Computed properties of Zr3VC2N2 (R3m)

This crystal was derived from Hf3VC2N2 (R3m; itself made from HfN by substitution) by replacing Hf by Zr.

VASP relaxed the cell in r2SCAN, with PBE PAW potentials (C, N, V_sv, Zr_sv), a 520 eV cutoff, Gaussian smearing of 0.1 eV. A copy was also relaxed with PBEsol (Quantum ESPRESSO) and the machine-learned potential PET-OMAD-S.

Computing times, on virtual CPUs of a shared Intel Xeon server
Method | k-points | One run
r2SCAN (VASP) | 14×14×14 | not given
PBEsol (Quantum ESPRESSO) | 14×14×14 | 2 min on 16 CPUs
PET-OMAD-S | n/a | under 1 s on 1 CPU
One run is the wall time to compute the 8-atom cell from scratch, at fixed geometry with those k-points, plus any analysis of its bands, orbitals and charges, which differs between methods.

The formation energy's elemental references include diamond-cubic C. The density of states is a broadened average over interpolated bands, and can be 20% or more from the value at the Fermi level itself.

{"space_group": "R3m (No. 160, hexagonal axes)", "abc_angstrom": [3.23, 3.23, 30.959], "angles": [90, 90, 120], "sites": [["C", "3a", 0, 0, 0.3752], ["C", "3a", 0, 0, 0.1324], ["N", "3a", 0, 0, 0.8722], ["N", "3a", 0, 0, 0.6213], ["V", "3a", 0, 0, 0.4996], ["Zr", "3a", 0, 0, 0.0005], ["Zr", "3a", 0, 0, 0.7548], ["Zr", "3a", 0, 0, 0.2441]]}

At 0 K, PET-OMAD-S finds it unstable, with imaginary vibration in a supercell of 32 atoms (down to 107i cm⁻¹).

Property | r2SCAN | PBEsol | PET-OMAD-S
Formation energy (eV/atom) | −1.327 | −1.258 | −1.274
Volume per atom (Å³) | 11.65 | 11.34 | 11.31
Bulk modulus (GPa) | n/a | n/a | 238
Density of states at E_F (states/eV per atom) | 0.34 | 0.34 | n/a

It has no band gap in r2SCAN, and the states at the Fermi level are mainly V d and Zr d.